Relaxed structures: InGa2N3

Films of InGa2N3 with (100) faces were cut to different thicknesses. Each has the bulk's composition, and bare surfaces. Indices refer to the conventional cell of the ordered crystal (Cmc21). The in-plane lattice was held at the bulk's, and all atoms relaxed.

InGa2N3 (Cmc21), relaxed in PBE (VASP):
{"group": "Cmc2_1", "cell": {"a": 10.024, "b": 5.782, "c": 5.4}, "sites": [["Ga", "8b", 0.1704, 0.3366, 0.4988], ["In", "4a", 0, 0.1746, 0.0015], ["N", "4a", 0, 0.1923, 0.5962], ["N", "8b", 0.1801, 0.3464, 0.1324]]}

The (100) surface of InGa2N3 (Cmc21), 5.0 Å film, relaxed in PBE (VASP):
12
Lattice="5.782 0 0 0 5.4001 0 0 0 16.6104" pbc="T T F"
N 0.932 1.927 6.502
N 4.85 4.627 6.502
Ga 0.688 0.114 6.79
Ga 5.094 2.814 6.79
N 4.015 2.123 8.305
In 1.941 2.651 8.305
N 1.767 4.824 8.305
In 3.841 5.351 8.305
Ga 0.688 0.114 9.82
Ga 5.094 2.814 9.82
N 0.932 1.927 10.108
N 4.85 4.627 10.108

The (100) surface of InGa2N3 (Cmc21), 10.0 Å film, relaxed in PBE (VASP):
24
Lattice="5.782 0 0 0 5.4001 0 0 0 21.6224" pbc="T T F"
N 0.91 1.942 6.511
N 4.872 4.642 6.511
Ga 0.702 0.13 6.832
Ga 5.08 2.83 6.832
N 4.004 2.149 8.305
In 1.918 2.676 8.261
N 1.778 4.849 8.305
In 3.864 5.376 8.261
Ga 4.85 2.69 10.035
Ga 0.932 5.39 10.035
N 0.901 1.969 10.101
N 4.881 4.669 10.101
N 3.792 1.969 11.521
N 1.99 4.669 11.521
Ga 1.959 2.69 11.588
Ga 3.823 5.39 11.588
N 1.113 2.149 13.317
N 4.669 4.849 13.317
In 4.809 2.676 13.361
In 0.973 5.376 13.361
Ga 3.593 0.13 14.79
Ga 2.189 2.83 14.79
N 3.801 1.942 15.112
N 1.981 4.642 15.112

The (100) surface of InGa2N3 (Cmc21), 15.0 Å film, relaxed in PBE (VASP):
36
Lattice="5.782 0 0 0 5.4001 0 0 0 26.6344" pbc="T T F"
N 0.91 1.948 6.51
N 4.872 4.649 6.51
Ga 0.702 0.137 6.83
Ga 5.08 2.837 6.83
N 4.002 2.155 8.303
In 1.917 2.682 8.263
N 1.78 4.856 8.303
In 3.865 5.382 8.263
Ga 4.85 2.698 10.028
Ga 0.932 5.398 10.028
N 0.899 1.976 10.102
N 4.883 4.676 10.102
N 3.782 1.972 11.512
N 2 4.672 11.512
Ga 1.947 2.692 11.603
Ga 3.835 5.392 11.603
N 1.116 2.168 13.317
In 4.775 2.68 13.317
N 4.666 4.868 13.317
In 1.007 5.38 13.317
Ga 1.947 2.692 15.031
Ga 3.835 5.392 15.031
N 3.782 1.972 15.123
N 2 4.672 15.123
N 0.899 1.976 16.532
N 4.883 4.676 16.532
Ga 4.85 2.698 16.606
Ga 0.932 5.398 16.606
N 4.002 2.155 18.332
N 1.78 4.856 18.332
In 1.917 2.682 18.371
In 3.865 5.382 18.371
Ga 0.702 0.137 19.804
Ga 5.08 2.837 19.804
N 0.91 1.948 20.124
N 4.872 4.649 20.124
